Relaxed structures: InGa4Sb5

Films of InGa4Sb5 with (100) faces were cut to different thicknesses. Each has the bulk's composition, and bare surfaces. Indices refer to the conventional cell of the ordered crystal (I-4). On the cubic axes of the simpler crystal in which Ga and In aren't told apart, (100) is of the type {310}. The in-plane lattice was held at the bulk's, and all atoms relaxed.

InGa4Sb5 (I-4), relaxed in HSE06:
{"group": "I-4", "cell": {"a": 9.831, "c": 6.223}, "sites": [["Ga", "8g", 0.0999, 0.3033, 0.5007], ["In", "2a", 0, 0, 0], ["Sb", "2c", 0, 0.5, 0.25], ["Sb", "8g", 0.1047, 0.7924, 0.7361]]}

The (100) surface of InGa4Sb5 (I-4), 4.9 Å film, relaxed in HSE06:
10
Lattice="9.8305 0 0 0 6.2226 0 0 0 17.0678" pbc="T T F"
Sb 5.543 1.064 6.37
Ga 2.36 2.459 6.553
Sb 3.512 5.251 6.984
Ga 7.5 0.454 8.098
Sb 0 1.794 8.534
In 4.915 3.083 8.534
Ga 2.331 0.454 8.969
Sb 6.318 5.251 10.083
Ga 7.47 2.459 10.515
Sb 4.287 1.064 10.698

The (100) surface of InGa4Sb5 (I-4), 4.9 Å film, relaxed in PBEsol:
10
Lattice="9.7874 0 0 0 6.1951 0 0 0 17.0678" pbc="T T F"
Sb 5.407 1.06 6.338
Ga 2.489 2.397 6.829
Sb 3.455 5.204 7.034
Ga 7.424 0.52 8.045
Sb 0 1.82 8.534
In 4.894 3.05 8.534
Ga 2.364 0.52 9.023
Sb 6.332 5.204 10.033
Ga 7.298 2.397 10.239
Sb 4.38 1.06 10.73

The (100) surface of InGa4Sb5 (I-4), 4.9 Å film, relaxed in r2SCAN:
10
Lattice="9.8191 0 0 0 6.2235 0 0 0 17.0678" pbc="T T F"
Sb 5.543 1.061 6.357
Ga 2.395 2.494 6.775
Sb 3.513 5.216 6.976
Ga 7.456 0.471 8.125
Sb 0 1.797 8.534
In 4.91 3.056 8.534
Ga 2.363 0.471 8.943
Sb 6.306 5.216 10.092
Ga 7.424 2.494 10.293
Sb 4.276 1.061 10.711

The (100) surface of InGa4Sb5 (I-4), 9.8 Å film, relaxed in HSE06:
20
Lattice="9.8305 0 0 0 6.2226 0 0 0 21.9599" pbc="T T F"
Sb 5.377 0.787 6.581
Sb 3.333 5.051 7.274
Ga 0.356 4.409 7.408
Ga 7.495 0.199 8.064
Sb 0.001 1.499 8.355
In 4.83 2.915 8.449
Ga 2.007 6.13 9.387
Sb 6.993 4.354 9.614
Ga 8.988 2.815 10.542
Sb 3.821 1.398 10.637
Sb 1.095 4.509 11.323
Ga 5.758 5.926 11.418
Sb 7.753 1.242 12.346
Ga 2.908 3.019 12.573
In 0.085 6.026 13.511
Sb 4.915 4.611 13.605
Ga 7.25 3.31 13.896
Ga 4.559 1.298 14.552
Sb 1.583 1.94 14.686
Sb 9.368 3.898 15.379

The (100) surface of InGa4Sb5 (I-4), 9.8 Å film, relaxed in PBEsol:
20
Lattice="9.7874 0 0 0 6.1951 0 0 0 21.9599" pbc="T T F"
Sb 5.338 0.76 6.633
Sb 3.248 5.044 7.229
Ga 0.113 4.449 8.028
Ga 7.424 0.231 8.151
Sb 9.777 1.488 8.393
In 4.74 2.926 8.412
Ga 2.031 6.111 9.378
Sb 6.971 4.255 9.581
Sb 3.826 1.413 10.648
Ga 8.943 2.749 10.611
Sb 1.067 4.51 11.312
Ga 5.738 5.846 11.348
Sb 7.71 1.157 12.378
Ga 2.862 3.014 12.582
In 0.153 6.024 13.548
Sb 4.904 4.586 13.567
Ga 7.257 3.328 13.809
Ga 4.781 1.352 13.932
Sb 1.646 1.947 14.731
Sb 9.343 3.858 15.327

The (100) surface of InGa4Sb5 (I-4), 9.8 Å film, relaxed in r2SCAN:
20
Lattice="9.8191 0 0 0 6.2235 0 0 0 21.9599" pbc="T T F"
Sb 5.399 0.781 6.573
Sb 3.322 5.043 7.265
Ga 0.393 4.438 7.422
Ga 7.518 0.184 8.05
Sb 0.013 1.52 8.355
In 4.833 2.907 8.441
Ga 1.989 6.12 9.382
Sb 6.989 4.361 9.615
Ga 8.975 2.82 10.545
Sb 3.81 1.388 10.628
Sb 1.1 4.5 11.332
Ga 5.754 5.932 11.415
Sb 7.739 1.249 12.345
Ga 2.92 3.008 12.578
In 0.077 6.019 13.519
Sb 4.897 4.632 13.605
Ga 7.21 3.296 13.91
Ga 4.517 1.326 14.538
Sb 1.588 1.931 14.695
Sb 9.329 3.893 15.387

The (100) surface of InGa4Sb5 (I-4), 14.7 Å film, relaxed in HSE06:
30
Lattice="9.8305 0 0 0 6.2226 0 0 0 26.8521" pbc="T T F"
Sb 5.37 0.854 6.545
Ga 0.406 4.478 7.338
Sb 3.33 5.118 7.278
Ga 7.498 0.264 8.016
Sb 0.02 1.526 8.326
In 4.846 2.987 8.421
Ga 1.996 6.145 9.433
Sb 6.981 4.46 9.607
Ga 8.959 2.883 10.461
Sb 3.857 1.438 10.578
Sb 1.068 4.473 11.348
Ga 5.863 6.105 11.442
Sb 7.796 1.481 12.387
Ga 2.977 3.019 12.504
Sb 4.915 4.593 13.426
In 0 6.059 13.426
Ga 6.854 3.019 14.348
Sb 2.035 1.481 14.465
Ga 3.967 6.105 15.41
Sb 8.763 4.473 15.504
Sb 5.974 1.438 16.274
Ga 0.872 2.883 16.391
Sb 2.85 4.46 17.245
Ga 7.835 6.145 17.419
In 4.984 2.987 18.431
Sb 9.811 1.526 18.526
Ga 2.333 0.264 18.836
Ga 9.424 4.478 19.514
Sb 6.501 5.118 19.574
Sb 4.46 0.854 20.307

The (100) surface of InGa4Sb5 (I-4), 14.7 Å film, relaxed in PBEsol:
30
Lattice="9.7874 0 0 0 6.1951 0 0 0 26.8521" pbc="T T F"
Sb 5.316 0.838 6.597
Sb 3.231 5.117 7.259
Ga 0.207 4.481 7.919
Ga 7.42 0.296 8.091
Sb 0.019 1.491 8.343
In 4.77 3.011 8.399
Ga 2.018 6.129 9.459
Sb 6.947 4.398 9.615
Ga 8.924 2.827 10.485
Sb 3.864 1.456 10.59
Sb 1.071 4.442 11.351
Ga 5.846 6.073 11.422
Sb 7.754 1.461 12.404
Ga 2.982 3.009 12.517
Sb 4.894 4.599 13.426
In 0 6.014 13.426
Ga 6.805 3.009 14.335
Sb 2.034 1.461 14.448
Ga 3.941 6.073 15.43
Sb 8.716 4.442 15.501
Sb 5.923 1.456 16.262
Ga 0.863 2.827 16.367
Sb 2.841 4.398 17.237
Ga 7.769 6.129 17.393
Sb 9.768 1.491 18.509
In 5.017 3.011 18.453
Ga 2.367 0.296 18.761
Ga 9.58 4.481 18.933
Sb 6.557 5.117 19.593
Sb 4.471 0.838 20.255

The (100) surface of InGa4Sb5 (I-4), 14.7 Å film, relaxed in r2SCAN:
30
Lattice="9.8191 0 0 0 6.2235 0 0 0 26.8521" pbc="T T F"
Sb 5.39 0.851 6.541
Sb 3.319 5.109 7.267
Ga 0.439 4.508 7.357
Ga 7.513 0.257 8.01
Sb 0.028 1.545 8.326
In 4.848 2.981 8.42
Ga 1.98 6.14 9.424
Sb 6.977 4.469 9.613
Ga 8.946 2.887 10.465
Sb 3.846 1.426 10.577
Sb 1.069 4.47 11.35
Ga 5.855 6.103 11.446
Sb 7.782 1.484 12.386
Ga 2.975 3.013 12.501
Sb 4.91 4.586 13.426
In 0 6.059 13.426
Ga 6.844 3.013 14.351
Sb 2.037 1.484 14.466
Ga 3.964 6.103 15.406
Sb 8.75 4.47 15.502
Sb 5.973 1.426 16.275
Ga 0.873 2.887 16.387
Sb 2.842 4.469 17.239
Ga 7.839 6.14 17.428
In 4.971 2.981 18.432
Sb 9.791 1.545 18.526
Ga 2.306 0.257 18.842
Ga 9.38 4.508 19.495
Sb 6.5 5.109 19.585
Sb 4.429 0.851 20.311

The (100) surface of InGa4Sb5 (I-4), 19.6 Å film, relaxed in HSE06:
40
Lattice="9.8305 0 0 0 6.2226 0 0 0 31.7442" pbc="T T F"
Sb 5.372 0.882 6.529
Ga 0.402 4.501 7.322
Sb 3.334 5.141 7.255
Ga 7.498 0.297 8.002
Sb 0.014 1.564 8.332
In 4.85 3.013 8.41
Ga 2 6.175 9.403
Sb 6.982 4.492 9.592
Ga 8.953 2.925 10.469
Sb 3.862 1.453 10.562
Sb 1.079 4.516 11.327
Ga 5.864 6.116 11.441
Sb 7.776 1.515 12.388
Ga 2.983 3.049 12.472
Sb 4.922 4.594 13.426
In 0.007 6.118 13.388
Sb 2.027 1.554 14.448
Ga 6.853 3.014 14.396
Ga 3.933 6.149 15.348
Sb 8.81 4.494 15.444
Sb 5.936 1.383 16.3
Ga 0.982 3.038 16.397
Sb 2.889 4.666 17.296
Ga 7.893 6.125 17.348
Sb 9.824 1.483 18.318
In 4.908 3.006 18.356
Ga 1.932 6.16 19.272
Sb 6.969 4.626 19.356
Ga 8.882 3.004 20.303
Sb 3.836 1.405 20.417
Sb 1.053 4.564 21.182
Ga 5.792 6.036 21.275
Sb 7.763 1.381 22.152
Ga 2.915 3.064 22.341
In 0.065 6.124 23.335
Sb 4.901 4.675 23.412
Ga 7.247 3.408 23.742
Ga 4.513 1.389 24.422
Sb 1.581 2.029 24.489
Sb 9.374 3.993 25.215

The (100) surface of InGa4Sb5 (I-4), 19.6 Å film, relaxed in PBEsol:
40
Lattice="9.7874 0 0 0 6.1951 0 0 0 31.7442" pbc="T T F"
Sb 5.326 0.866 6.588
Sb 3.245 5.134 7.243
Ga 0.198 4.512 7.906
Ga 7.43 0.333 8.083
Sb 0.019 1.536 8.371
In 4.781 3.031 8.403
Ga 2.027 6.153 9.432
Sb 6.957 4.434 9.604
Ga 8.92 2.876 10.512
Sb 3.871 1.462 10.585
Sb 1.087 4.489 11.343
Ga 5.855 6.08 11.431
Sb 7.735 1.498 12.421
Ga 2.984 3.028 12.494
Sb 4.906 4.584 13.425
In 0.015 6.084 13.4
Ga 6.814 3.006 14.407
Sb 2.02 1.55 14.462
Ga 3.918 6.12 15.342
Sb 8.772 4.468 15.447
Sb 5.909 1.371 16.297
Ga 0.976 3.023 16.402
Sb 2.873 4.648 17.282
Ga 7.867 6.103 17.337
Sb 9.776 1.487 18.319
In 4.878 2.987 18.345
Sb 6.946 4.596 19.324
Ga 1.91 6.126 19.25
Ga 8.826 2.982 20.313
Sb 3.806 1.392 20.402
Sb 1.022 4.559 21.159
Ga 5.761 5.973 21.232
Sb 7.724 1.336 22.141
Ga 2.867 3.055 22.312
In 0.113 6.129 23.341
Sb 4.875 4.634 23.373
Ga 7.251 3.431 23.661
Ga 4.696 1.414 23.838
Sb 1.649 2.036 24.501
Sb 9.355 3.963 25.156

The (100) surface of InGa4Sb5 (I-4), 19.6 Å film, relaxed in r2SCAN:
40
Lattice="9.8191 0 0 0 6.2235 0 0 0 31.7442" pbc="T T F"
Sb 5.387 0.878 6.524
Sb 3.314 5.131 7.247
Ga 0.421 4.524 7.345
Ga 7.509 0.29 7.997
Sb 0.017 1.586 8.334
In 4.846 3.006 8.409
Ga 1.977 6.17 9.396
Sb 6.974 4.503 9.597
Ga 8.935 2.93 10.475
Sb 3.846 1.441 10.562
Sb 1.076 4.514 11.331
Ga 5.851 6.116 11.445
Sb 7.759 1.517 12.388
Ga 2.979 3.045 12.469
Sb 4.913 4.592 13.426
In 0.004 6.119 13.394
Ga 6.842 3.013 14.397
Sb 2.026 1.559 14.451
Ga 3.926 6.149 15.344
Sb 8.797 4.487 15.449
Sb 5.931 1.375 16.295
Ga 0.983 3.038 16.4
Sb 2.883 4.671 17.293
Ga 7.887 6.124 17.347
Sb 9.816 1.48 18.318
In 4.905 3.007 18.351
Ga 1.93 6.156 19.275
Sb 6.97 4.629 19.356
Ga 8.878 3.004 20.299
Sb 3.834 1.402 20.413
Sb 1.064 4.553 21.183
Ga 5.794 6.042 21.269
Sb 7.755 1.391 22.147
Ga 2.933 3.058 22.348
In 0.064 6.118 23.335
Sb 4.893 4.698 23.41
Ga 7.22 3.402 23.748
Ga 4.488 1.412 24.399
Sb 1.596 2.019 24.497
Sb 9.342 3.989 25.22
